Relaxed structures: ZrGe3O8

One point defect at a time was put into ZrGe3O8: O vacancy (site 1 of 4); Ge vacancy (site 3 of 3). The perfect cell has 36 atoms. Its lattice was held, and the atoms relaxed.

A neutral O vacancy (site 1 of 4) in ZrGe3O8 (Pmmm), 36-atom cell, relaxed in PBEsol (Quantum ESPRESSO):
{"group": "Pmm2", "cell": {"a": 6.492, "b": 8.91, "c": 6.429}, "sites": [["Ge", "1a", 0, 0, 0.0696], ["Ge", "1c", 0.5, 0, 0.4951], ["Ge", "1d", 0.5, 0.5, 0.0019], ["Ge", "2g", 0, 0.3317, 0.9992], ["Ge", "2h", 0.5, 0.1685, 0.9913], ["Ge", "2h", 0.5, 0.3339, 0.4929], ["O", "1a", 0, 0, 0.7311], ["O", "1c", 0.5, 0, 0.1844], ["O", "1c", 0.5, 0, 0.8019], ["O", "2f", 0.1885, 0.5, 0.0341], ["O", "2f", 0.3159, 0.5, 0.488], ["O", "2g", 0, 0.303, 0.29], ["O", "2g", 0, 0.36, 0.707], ["O", "2h", 0.5, 0.3325, 0.1889], ["O", "2h", 0.5, 0.3395, 0.8017], ["O", "4i", 0.1987, 0.1754, 0.9791], ["O", "4i", 0.3153, 0.1647, 0.4952], ["Zr", "1b", 0, 0.5, 0.4339], ["Zr", "2g", 0, 0.1752, 0.5557]]}

A neutral Ge vacancy (site 3 of 3) in ZrGe3O8 (Pmmm), 36-atom cell, spin-polarized, relaxed in PBEsol (Quantum ESPRESSO):
35
Lattice="0 0 6.4291 0 6.4918 0 -8.9096 0 0" pbc="T T T"
Ge -1.495 0.005 0.016
O -2.997 1.235 0.005
O -0.004 1.283 -0.001
Ge -3.034 3.204 0.016
Ge -8.872 3.292 0.001
O -5.955 5.249 0.029
O -0.001 5.263 0.036
Ge -4.455 6.476 0.036
Ge -7.442 0.011 0.074
O -2.981 5.22 0.163
O -1.489 3.228 1.126
O -7.4 3.247 1.199
O -4.514 3.214 1.205
O -7.425 0.08 1.932
O -1.447 0.069 1.87
O -4.52 6.477 1.9
O -3.42 1.637 3.04
O -8.545 4.849 2.991
Zr -2.912 5.99 3.141
O -6.065 2.078 3.236
O -8.862 2.417 3.24
Ge -4.515 3.098 3.191
Ge -7.408 3.43 3.176
O -3.042 4.079 3.209
O -5.863 4.451 3.199
Zr -0.068 0.503 3.287
Zr -5.929 0.029 3.42
O -7.503 0.073 4.646
O -4.349 6.292 4.627
O -1.538 6.445 4.582
O -4.483 3.201 5.201
O -7.421 3.336 5.196
O -1.507 3.27 5.346
O -5.943 1.239 6.391
Ge -5.954 3.251 6.404
